Relaxed structures: ZrNi2Cu3

In ZrNi2Cu3, a fraction x of the Zr atoms was replaced by Hf. Every composition used one cell of 12 atoms with 2 of these sites, and the atoms and the lattice relaxed.

ZrNi2Cu3 (Cmmm), relaxed in r2SCAN (VASP):
{"group": "Cmmm", "cell": {"a": 4.738, "b": 8.203, "c": 4.048}, "sites": [["Cu", "2c", 0, 0.5, 0.5], ["Cu", "4f", 0.25, 0.25, 0.5], ["Ni", "4i", 0, 0.3332, 0], ["Zr", "2a", 0, 0, 0]]}

ZrNi2Cu3 (Cmmm), relaxed in PBEsol (VASP):
{"group": "Cmmm", "cell": {"a": 4.717, "b": 8.165, "c": 4.029}, "sites": [["Cu", "2c", 0, 0.5, 0.5], ["Cu", "4f", 0.25, 0.25, 0.5], ["Ni", "4i", 0, 0.3333, 0], ["Zr", "2a", 0, 0, 0]]}

HfZrNi4Cu6 (Immm), relaxed in PBEsol (VASP):
{"group": "Immm", "cell": {"a": 4.705, "b": 8.053, "c": 8.144}, "sites": [["Cu", "4h", 0, 0.2496, 0.5], ["Cu", "8k", 0.25, 0.25, 0.25], ["Hf", "2a", 0, 0, 0], ["Ni", "4i", 0, 0, 0.3316], ["Ni", "4j", 0, 0.5, 0.3349], ["Zr", "2d", 0, 0.5, 0]]}

HfNi2Cu3 (P6/mmm), relaxed in r2SCAN (VASP):
{"group": "P6/mmm", "cell": {"a": 4.707, "c": 4.042}, "sites": [["Cu", "3g", 0, 0.5, 0.5], ["Hf", "1a", 0, 0, 0], ["Ni", "2c", "1/3", "2/3", 0]]}

HfNi2Cu3 (started in P6/mmm), relaxed in PBEsol (VASP):
{"group": "Cmmm", "cell": {"a": 4.692, "b": 8.124, "c": 4.024}, "sites": [["Cu", "2c", 0, 0.5, 0.5], ["Cu", "4f", 0.25, 0.25, 0.5], ["Hf", "2a", 0, 0, 0], ["Ni", "4i", 0, 0.3333, 0]]}
